Relaxed structures: BaMn2Bi2

Films of BaMn2Bi2 with (100) faces were cut to different thicknesses. Each has the bulk's composition, and bare surfaces. The in-plane lattice was held at the bulk's, and all atoms relaxed.

The (100) surface of BaMn2Bi2 (I4/mmm), 4.5 Å film, spin-polarized, not the ground state, relaxed in PBEsol:
10
Lattice="13.2351 0 0 0 4.5358 0 0 0 15.2679" pbc="T T F"
Bi 2.26 2.268 5.91
Bi 10.975 2.268 5.91
Mn 3.356 0 6.822
Mn 9.879 0 6.822
Ba 0 0 7.588
Ba 6.618 2.268 7.68
Mn 3.262 2.268 8.446
Mn 9.974 2.268 8.446
Bi 4.358 0 9.358
Bi 8.877 0 9.358

The (100) surface of BaMn2Bi2 (I4/mmm), 6.8 Å film, spin-polarized, not the ground state, relaxed in PBEsol:
15
Lattice="13.2351 0 0 0 4.5358 0 0 0 17.5358" pbc="T T F"
Bi 1.824 2.268 6.373
Bi 11.411 2.268 6.373
Ba 6.618 2.268 6.653
Mn 2.721 0 7.45
Mn 10.514 0 7.45
Ba 0 0 8.768
Bi 4.984 0 8.768
Bi 8.251 0 8.768
Mn 3.161 2.268 8.768
Mn 10.075 2.268 8.768
Mn 2.721 0 10.086
Mn 10.514 0 10.086
Ba 6.618 2.268 10.883
Bi 1.824 2.268 11.163
Bi 11.411 2.268 11.163

The (100) surface of BaMn2Bi2 (I4/mmm), 9.1 Å film, spin-polarized, not the ground state, relaxed in PBEsol:
20
Lattice="13.2351 0 0 0 4.5358 0 0 0 19.8036" pbc="T T F"
Bi 2.429 2.268 6.082
Bi 10.807 2.268 6.082
Ba 6.618 2.268 6.85
Mn 3.521 0 6.951
Mn 9.714 0 6.951
Ba 0 0 8.007
Mn 3.531 2.268 8.632
Mn 9.704 2.268 8.632
Bi 5.007 0 9.222
Bi 8.228 0 9.222
Bi 1.61 2.268 10.582
Bi 11.625 2.268 10.582
Mn 3.086 0 11.172
Mn 10.149 0 11.172
Ba 6.618 2.268 11.797
Mn 3.096 2.268 12.853
Mn 10.139 2.268 12.853
Ba 0 0 12.954
Bi 4.189 0 13.721
Bi 9.046 0 13.721
